Relaxed structures: Nb5Mo

Films of Nb5Mo with (110) faces were cut to different thicknesses. Each has the bulk's composition, and bare surfaces. The in-plane lattice was held at the bulk's, and all atoms relaxed.

Nb5Mo (P4/mmm), relaxed in r2SCAN+SOC:
{"group": "P4/mmm", "cell": {"a": 3.26, "c": 9.91}, "sites": [["Mo", "1d", 0.5, 0.5, 0.5], ["Nb", "1a", 0, 0, 0], ["Nb", "2g", 0, 0, 0.341], ["Nb", "2h", 0.5, 0.5, 0.1668]]}

The (110) surface of Nb5Mo (P4/mmm), 4.6 Å film, relaxed in r2SCAN:
12
Lattice="9.9104 0 0 0 4.6095 0 0 0 15.2884" pbc="T T F"
Nb 1.683 0 6.56
Nb 8.227 0 6.56
Nb 0 2.305 6.622
Nb 3.377 2.305 6.582
Nb 6.534 2.305 6.582
Mo 4.955 0 6.653
Mo 4.955 2.305 8.635
Nb 0 0 8.667
Nb 3.377 0 8.707
Nb 6.534 0 8.707
Nb 1.683 2.305 8.728
Nb 8.227 2.305 8.728

The (110) surface of Nb5Mo (P4/mmm), 4.6 Å film, relaxed in PBEsol:
12
Lattice="9.8028 0 0 0 4.572 0 0 0 15.2884" pbc="T T F"
Nb 1.662 0 6.574
Nb 8.141 0 6.574
Nb 0 2.286 6.615
Nb 3.332 2.286 6.587
Nb 6.47 2.286 6.587
Mo 4.901 0 6.662
Mo 4.901 2.286 8.626
Nb 0 0 8.673
Nb 3.332 0 8.702
Nb 6.47 0 8.702
Nb 1.662 2.286 8.714
Nb 8.141 2.286 8.714

The (110) surface of Nb5Mo (P4/mmm), 4.6 Å film, relaxed in r2SCAN+SOC:
12
Lattice="9.909 0 0 0 4.6103 0 0 0 15.2884" pbc="T T F"
Nb 1.683 0 6.56
Nb 8.226 0 6.56
Nb 0 2.305 6.621
Nb 3.376 2.305 6.58
Nb 6.533 2.305 6.58
Mo 4.954 0 6.654
Mo 4.954 2.305 8.634
Nb 0 0 8.668
Nb 3.376 0 8.708
Nb 6.533 0 8.708
Nb 1.683 2.305 8.728
Nb 8.226 2.305 8.728

The (110) surface of Nb5Mo (P4/mmm), 6.9 Å film, relaxed in r2SCAN:
18
Lattice="9.9104 0 0 0 4.6095 0 0 0 17.5769" pbc="T T F"
Nb 1.65 0 6.508
Nb 8.26 0 6.508
Nb 0 2.305 6.492
Mo 4.955 0 6.601
Nb 3.386 2.305 6.558
Nb 6.524 2.305 6.558
Nb 0 0 8.788
Nb 3.356 0 8.788
Nb 6.554 0 8.788
Nb 1.636 2.305 8.788
Mo 4.955 2.305 8.788
Nb 8.274 2.305 8.788
Mo 4.955 0 10.976
Nb 3.386 2.305 11.019
Nb 6.524 2.305 11.019
Nb 1.65 0 11.069
Nb 8.26 0 11.069
Nb 0 2.305 11.085

The (110) surface of Nb5Mo (P4/mmm), 6.9 Å film, relaxed in PBEsol:
18
Lattice="9.8028 0 0 0 4.572 0 0 0 17.5769" pbc="T T F"
Nb 1.639 0 6.525
Nb 8.164 0 6.525
Nb 0 2.286 6.518
Mo 4.901 0 6.621
Nb 3.341 2.286 6.57
Nb 6.461 2.286 6.57
Nb 0 0 8.788
Nb 3.31 0 8.788
Nb 6.493 0 8.788
Nb 1.625 2.286 8.788
Mo 4.901 2.286 8.788
Nb 8.178 2.286 8.788
Mo 4.901 0 10.956
Nb 3.341 2.286 11.007
Nb 6.461 2.286 11.007
Nb 1.639 0 11.052
Nb 8.164 0 11.052
Nb 0 2.286 11.059

The (110) surface of Nb5Mo (P4/mmm), 6.9 Å film, relaxed in r2SCAN+SOC:
18
Lattice="9.909 0 0 0 4.6103 0 0 0 17.5769" pbc="T T F"
Nb 1.65 0 6.508
Nb 8.259 0 6.508
Nb 0 2.305 6.492
Mo 4.954 0 6.601
Nb 3.385 2.305 6.558
Nb 6.524 2.305 6.558
Nb 0 0 8.788
Nb 3.356 0 8.788
Nb 6.553 0 8.788
Nb 1.636 2.305 8.788
Mo 4.954 2.305 8.788
Nb 8.273 2.305 8.788
Mo 4.954 0 10.976
Nb 3.385 2.305 11.019
Nb 6.524 2.305 11.019
Nb 1.65 0 11.069
Nb 8.259 0 11.069
Nb 0 2.305 11.085

The (110) surface of Nb5Mo (P4/mmm), 9.2 Å film, relaxed in r2SCAN:
24
Lattice="9.9104 0 0 0 4.6095 0 0 0 19.8653" pbc="T T F"
Nb 0 2.305 6.54
Nb 1.668 0 6.57
Mo 4.955 0 6.617
Nb 8.243 0 6.57
Nb 3.4 2.305 6.589
Nb 6.51 2.305 6.589
Nb 1.642 2.305 8.75
Nb 8.268 2.305 8.75
Nb 0 0 8.753
Nb 3.363 0 8.772
Nb 6.547 0 8.772
Mo 4.955 2.305 8.766
Nb 1.642 0 11.116
Mo 4.955 0 11.099
Nb 8.268 0 11.116
Nb 0 2.305 11.112
Nb 3.363 2.305 11.093
Nb 6.547 2.305 11.093
Mo 4.955 2.305 13.249
Nb 0 0 13.325
Nb 3.4 0 13.277
Nb 6.51 0 13.277
Nb 1.668 2.305 13.295
Nb 8.243 2.305 13.295

The (110) surface of Nb5Mo (P4/mmm), 9.2 Å film, relaxed in PBEsol:
24
Lattice="9.8028 0 0 0 4.572 0 0 0 19.8653" pbc="T T F"
Nb 1.652 0 6.575
Mo 4.901 0 6.64
Nb 8.151 0 6.575
Nb 0 2.286 6.551
Nb 3.354 2.286 6.597
Nb 6.449 2.286 6.597
Nb 0 0 8.759
Nb 3.317 0 8.781
Nb 6.486 0 8.781
Nb 1.629 2.286 8.756
Mo 4.901 2.286 8.775
Nb 8.173 2.286 8.756
Nb 1.629 0 11.109
Mo 4.901 0 11.091
Nb 8.173 0 11.109
Nb 0 2.286 11.106
Nb 3.317 2.286 11.084
Nb 6.486 2.286 11.084
Mo 4.901 2.286 13.225
Nb 0 0 13.314
Nb 3.354 0 13.268
Nb 6.449 0 13.268
Nb 1.652 2.286 13.29
Nb 8.151 2.286 13.29

The (110) surface of Nb5Mo (P4/mmm), 9.2 Å film, relaxed in r2SCAN+SOC:
24
Lattice="9.909 0 0 0 4.6103 0 0 0 19.8653" pbc="T T F"
Nb 0 2.305 6.54
Nb 1.667 0 6.569
Mo 4.954 0 6.616
Nb 8.242 0 6.569
Nb 3.399 2.305 6.589
Nb 6.51 2.305 6.589
Nb 1.642 2.305 8.75
Nb 8.267 2.305 8.75
Nb 0 0 8.753
Nb 3.363 0 8.772
Nb 6.546 0 8.772
Mo 4.954 2.305 8.767
Nb 1.642 0 11.116
Mo 4.954 0 11.099
Nb 8.267 0 11.116
Nb 0 2.305 11.112
Nb 3.363 2.305 11.093
Nb 6.546 2.305 11.093
Mo 4.954 2.305 13.249
Nb 0 0 13.326
Nb 3.399 0 13.277
Nb 6.51 0 13.277
Nb 1.667 2.305 13.296
Nb 8.242 2.305 13.296
